Tetragonal Ta4Au from first principles

The starting structure is a calculated one from the Alexandria database (agm003193325).

How was it computed?
Our DFT code relaxed the cell in r2SCAN, with our DFT code's soft PAW datasets, plane waves to 500 eV, Gaussian smearing of 0.1 eV. A copy was also relaxed with the hybrid HSE06 (our DFT code) and PBEsol (our DFT code).

Computing times, on virtual CPUs of a shared AMD EPYC server
Method | k-points | One run
r2SCAN (our DFT code) | 12×12×12 | 2.2 min on 1 CPU
PBEsol (our DFT code) | 12×12×12 | 94 s on 1 CPU
r2SCAN (our DFT code, second run) | 12×12×12 | 87 s on 1 CPU
HSE06 (our DFT code) | 10×10×10 | 89 s on 8 CPUs
HISS (our DFT code) | 10×10×10 | 69 s on 8 CPUs
One run is the wall time to compute the 5-atom cell from scratch, at fixed geometry with those k-points, plus any analysis of its bands, orbitals and charges, which differs between methods.

HSE06 tends to make a metal's bands too wide and its moments too large, so a GGA is often nearer to measurement. The density of states is a broadened average over interpolated bands, and can be 20% or more from the value at the Fermi level itself.

Where are the atoms?
The crystal is tetragonal (I4/m). Its primitive cell in JSON:
{"lattice_angstrom": [[1.7456, 0.0, -5.0568], [1.7456, 0.0, 5.0568], [-1.7456, -5.0568, 0.0]], "species": ["Ta", "Ta", "Ta", "Ta", "Au"], "fractional": [[0.1934, 0.3978, 0.5912], [0.8066, 0.6022, 0.4088], [0.6022, 0.1934, 0.7956], [0.3978, 0.8066, 0.2044], [0.0, 0.0, 0.0]]}

What does the calculation predict?
Formation energy (eV/atom): r2SCAN gives −0.022, HSE06 gives −0.035, PBEsol gives −0.026
Volume per atom (Å³): r2SCAN gives 17.85, HSE06 gives 17.91, PBEsol gives 17.52
Bulk modulus (GPa): HSE06 gives 204, PBEsol gives 210
Density of states at E_F (states/eV per atom): r2SCAN gives 0.82, HSE06 gives 0.68, PBEsol gives 0.85
Shear modulus (GPa): HSE06 gives 61, PBEsol gives 66

It has no band gap in r2SCAN, and the states at the Fermi level are mainly Ta d. It has none in HSE06 or HISS either. Local-orbital vdW-DF2 in the program SIESTA disagrees on the volume per atom, giving 19.24 Å³.

What is known of its stability?
At 0 K, r2SCAN finds no imaginary vibration at the zone centre.